Crystal record: Mo4IrPt3 (Amm2)

The starting structure is that of MoPt (Pmma), with 1/4 of the Pt replaced by Ir in one ordered arrangement.

How was it computed?
The geometry is from r2SCAN (our DFT code, 500 eV cutoff) under symmetry constraints. Values from the hybrid HSE06 (our DFT code) follow a separate relaxation.

Computing times, on virtual CPUs of a shared AMD EPYC server
Method | k-points | One run
r2SCAN (our DFT code) | 14×6×6 | 1.8 min on 1 CPU
OFR2 (VASP) | 14×6×6 | not given
r2SCAN+SOC (our DFT code) | 14×6×6 | 2.7 min on 2 CPUs
HSE06 (our DFT code) | 11×5×5 | 80 s on 6 CPUs
HSE03+SOC (our DFT code) | 11×5×5 | 4.3 min on 16 CPUs
One run is the wall time to compute the 8-atom cell from scratch, at fixed geometry with those k-points, plus any analysis of its bands, orbitals and charges, which differs between methods.

The resistivity is only the part that phonons cause in a perfect, ordered crystal, by the Boltzmann equation with harmonic phonons and no thermal expansion. In tests, half of 74 compounds measured 1.1 to 2 times r2SCAN's value, or 1.2 to 2.1 times PBEsol's, in part from their defects. A quarter measured more, carbides often several times as much, and a few about a third less than was computed. Spin-orbit coupling is left out, and can matter with Ir or Pt: in tests with Ta, W, Re, Ir and Pt, leaving it out put the resistivity 4 to 36% low. The mean over directions is the inverse of the mean conductivity, and is near a polycrystal's value. HSE06 tends to make a metal's bands too wide and its moments too large, so a GGA is often nearer to measurement.

Where are the atoms?
The crystal is orthorhombic (Amm2). Its primitive cell in JSON:
{"lattice_angstrom": [[2.7352, 0.0, 0.0], [0.0, 4.4656, 4.9164], [0.0, -4.4656, 4.9164]], "species": ["Mo", "Mo", "Mo", "Mo", "Ir", "Pt", "Pt", "Pt"], "fractional": [[0.0, 0.7035, 0.2125], [0.0, 0.7896, 0.7896], [0.0, 0.2125, 0.7035], [0.0, 0.2951, 0.2951], [0.5, 0.542, 0.542], [0.5, 0.9579, 0.4585], [0.5, 0.4585, 0.9579], [0.5, 0.041, 0.041]]}

What does the calculation predict?
Formation energy (eV/atom): r2SCAN gives −0.360, HSE06 gives −0.382
Volume per atom (Å³): r2SCAN gives 15.01, HSE06 gives 14.78
Resistivity from phonons at 300 K (mean over directions), in μΩ cm: r2SCAN gives 16.4

It has no band gap in r2SCAN, and the states at the Fermi level are mainly Mo d and Pt d. It has none in HSE06 or HSE03+SOC either.

What is known of its stability?
At 0 K, r2SCAN finds no imaginary vibration in a supercell of 160 atoms.